Relaxed structures: MgGa2

The outermost plane of Ga on both faces of a (0001) film of MgGa2 was replaced by Al, In or Sn. The film has 9 atoms in its cell. They relaxed, at the in-plane lattice that an earlier step gave it.

A (0001) film of MgGa2, about 10 Å thick, relaxed in PBEsol (our DFT code):
9
Lattice="4.298 0 0 -2.149 3.7222 0 0 0 22.5504" pbc="T T F"
Ga 2.149 1.241 6.338
Mg 0 0 7.751
Ga 2.149 1.241 9.153
Ga 0 2.481 9.806
Mg 0 0 11.275
Ga 0 2.481 12.744
Ga 2.149 1.241 13.397
Mg 0 0 14.799
Ga 2.149 1.241 16.212

A (0001) film of MgGa2, about 10 Å thick, relaxed in r2SCAN (our DFT code):
9
Lattice="4.298 0 0 -2.149 3.7222 0 0 0 22.5504" pbc="T T F"
Ga 2.149 1.241 6.264
Mg 0 0 7.705
Ga 2.149 1.241 9.074
Ga 0 2.481 9.821
Mg 0 0 11.275
Ga 0 2.481 12.729
Ga 2.149 1.241 13.476
Mg 0 0 14.845
Ga 2.149 1.241 16.287

A (0001) film of MgGa2, about 10 Å thick, relaxed in LDA (CP2K):
9
Lattice="4.298 0 0 -2.149 3.7222 0 0 0 22.5504" pbc="T T F"
Ga 2.149 1.241 6.367
Mg 0 0 7.668
Ga 2.149 1.241 9.132
Ga 0 2.481 9.783
Mg 0 0 11.275
Ga 0 2.481 12.768
Ga 2.149 1.241 13.418
Mg 0 0 14.882
Ga 2.149 1.241 16.183

A (0001) film of MgGa2, about 10 Å thick, with Al for the outermost Ga, relaxed in PBEsol (our DFT code):
9
Lattice="4.298 0 0 -2.149 3.7222 0 0 0 22.8521" pbc="T T F"
Al 2.149 1.241 6.524
Mg 0 0 7.983
Ga 2.149 1.241 9.327
Ga 0 2.481 9.972
Mg 0 0 11.426
Ga 0 2.481 12.88
Ga 2.149 1.241 13.525
Mg 0 0 14.869
Al 2.149 1.241 16.328

A (0001) film of MgGa2, about 10 Å thick, with Al for the outermost Ga, relaxed in r2SCAN (our DFT code):
9
Lattice="4.298 0 0 -2.149 3.7222 0 0 0 22.8521" pbc="T T F"
Al 2.149 1.241 6.427
Mg 0 0 7.916
Ga 2.149 1.241 9.214
Ga 0 2.481 9.976
Mg 0 0 11.426
Ga 0 2.481 12.877
Ga 2.149 1.241 13.638
Mg 0 0 14.936
Al 2.149 1.241 16.425

A (0001) film of MgGa2, about 10 Å thick, with Al for the outermost Ga, relaxed in LDA (CP2K):
9
Lattice="4.298 0 0 -2.149 3.7222 0 0 0 22.8521" pbc="T T F"
Al 2.149 1.241 6.524
Mg 0 0 7.909
Ga 2.149 1.241 9.277
Ga 0 2.481 9.974
Mg 0 0 11.426
Ga 0 2.481 12.878
Ga 2.149 1.241 13.575
Mg 0 0 14.943
Al 2.149 1.241 16.328

A (0001) film of MgGa2, about 10 Å thick, with In for the outermost Ga, relaxed in PBEsol (our DFT code):
9
Lattice="4.298 0 0 -2.149 3.7222 0 0 0 22.8521" pbc="T T F"
In 2.149 1.241 6.215
Mg 0 0 8.032
Ga 2.149 1.241 9.328
Ga 0 2.481 10.014
Mg 0 0 11.426
Ga 0 2.481 12.838
Ga 2.149 1.241 13.524
Mg 0 0 14.821
In 2.149 1.241 16.637

A (0001) film of MgGa2, about 10 Å thick, with In for the outermost Ga, relaxed in r2SCAN (our DFT code):
9
Lattice="4.298 0 0 -2.149 3.7222 0 0 0 22.8521" pbc="T T F"
In 2.149 1.241 6.063
Mg 0 0 7.961
Ga 2.149 1.241 9.206
Ga 0 2.481 10.027
Mg 0 0 11.426
Ga 0 2.481 12.825
Ga 2.149 1.241 13.646
Mg 0 0 14.891
In 2.149 1.241 16.789

A (0001) film of MgGa2, about 10 Å thick, with In for the outermost Ga, relaxed in LDA (CP2K):
9
Lattice="4.298 0 0 -2.149 3.7222 0 0 0 22.8521" pbc="T T F"
In 2.149 1.241 6.259
Mg 0 0 7.998
Ga 2.149 1.241 9.323
Ga 0 2.481 10.014
Mg 0 0 11.426
Ga 0 2.481 12.838
Ga 2.149 1.241 13.529
Mg 0 0 14.854
In 2.149 1.241 16.593

A (0001) film of MgGa2, about 10 Å thick, with Sn for the outermost Ga, relaxed in PBEsol (our DFT code):
9
Lattice="4.298 0 0 -2.149 3.7222 0 0 0 22.8521" pbc="T T F"
Sn 2.149 1.241 6.274
Mg 0 0 7.965
Ga 2.149 1.241 9.233
Ga 0 2.481 10.059
Mg 0 0 11.426
Ga 0 2.481 12.793
Ga 2.149 1.241 13.619
Mg 0 0 14.887
Sn 2.149 1.241 16.578

A (0001) film of MgGa2, about 10 Å thick, with Sn for the outermost Ga, relaxed in r2SCAN (our DFT code):
9
Lattice="4.298 0 0 -2.149 3.7222 0 0 0 22.8521" pbc="T T F"
Sn 2.149 1.241 6.236
Mg 0 0 7.922
Ga 2.149 1.241 9.192
Ga 0 2.481 10.057
Mg 0 0 11.426
Ga 0 2.481 12.795
Ga 2.149 1.241 13.66
Mg 0 0 14.931
Sn 2.149 1.241 16.616

A (0001) film of MgGa2, about 10 Å thick, with Sn for the outermost Ga, relaxed in LDA (CP2K):
9
Lattice="4.298 0 0 -2.149 3.7222 0 0 0 22.8521" pbc="T T F"
Sn 2.149 1.241 6.321
Mg 0 0 7.947
Ga 2.149 1.241 9.223
Ga 0 2.481 10.069
Mg 0 0 11.426
Ga 0 2.481 12.783
Ga 2.149 1.241 13.629
Mg 0 0 14.905
Sn 2.149 1.241 16.531
